Relaxed structures: EuRu2As2

The outermost plane of As on both faces of a (101) film of EuRu2As2 was replaced by Si, P or Sb. The film has 10 atoms in its cell. They relaxed, at the in-plane lattice that an earlier step gave it.

A (101) film of EuRu2As2, about 8 Å thick, spin-polarized, relaxed in PBEsol:
10
Lattice="4.1539 0 0 -2.0769 5.589 0 0 0 19.694" pbc="T T F"
As 2.077 0.591 6.462
Ru 0 1.57 7.058
Eu 2.077 4.077 7.746
Ru 2.077 0.868 8.888
As 0 2.006 9.366
As 0 4.542 10.328
Ru 0 0.091 10.806
Eu 2.077 2.471 11.948
Ru 0 4.978 12.636
As 0 0.368 13.232

A (101) film of EuRu2As2, about 8 Å thick, with Si for the outermost As, spin-polarized, relaxed in PBEsol:
10
Lattice="4.1539 0 0 -2.0769 5.589 0 0 0 19.7705" pbc="T T F"
Si 2.077 0.676 6.609
Ru 0 1.525 7.065
Eu 2.077 4.033 7.852
Ru 2.077 0.871 8.943
As 0 2.015 9.375
As 0 4.533 10.395
Ru 0 0.087 10.828
Eu 2.077 2.515 11.919
Ru 0 5.023 12.706
Si 0 0.283 13.161

A (101) film of EuRu2As2, about 8 Å thick, with P for the outermost As, spin-polarized, relaxed in PBEsol:
10
Lattice="4.1539 0 0 -2.0769 5.589 0 0 0 19.7705" pbc="T T F"
P 2.077 0.733 6.667
Ru 0 1.53 7.119
Eu 2.077 4.066 7.741
Ru 2.077 0.895 8.951
As 0 2.027 9.437
As 0 4.52 10.333
Ru 0 0.064 10.82
Eu 2.077 2.482 12.029
Ru 0 5.018 12.651
P 0 0.226 13.104

A (101) film of EuRu2As2, about 8 Å thick, with Sb for the outermost As, spin-polarized, relaxed in PBEsol:
10
Lattice="4.1539 0 0 -2.0769 5.589 0 0 0 19.7705" pbc="T T F"
Sb 2.077 0.474 6.244
Ru 0 1.68 7.077
Eu 2.077 4.043 7.876
Ru 2.077 0.85 8.895
As 0 1.979 9.387
As 0 4.569 10.383
Ru 0 0.108 10.875
Eu 2.077 2.505 11.895
Ru 0 4.868 12.694
Sb 0 0.485 13.526
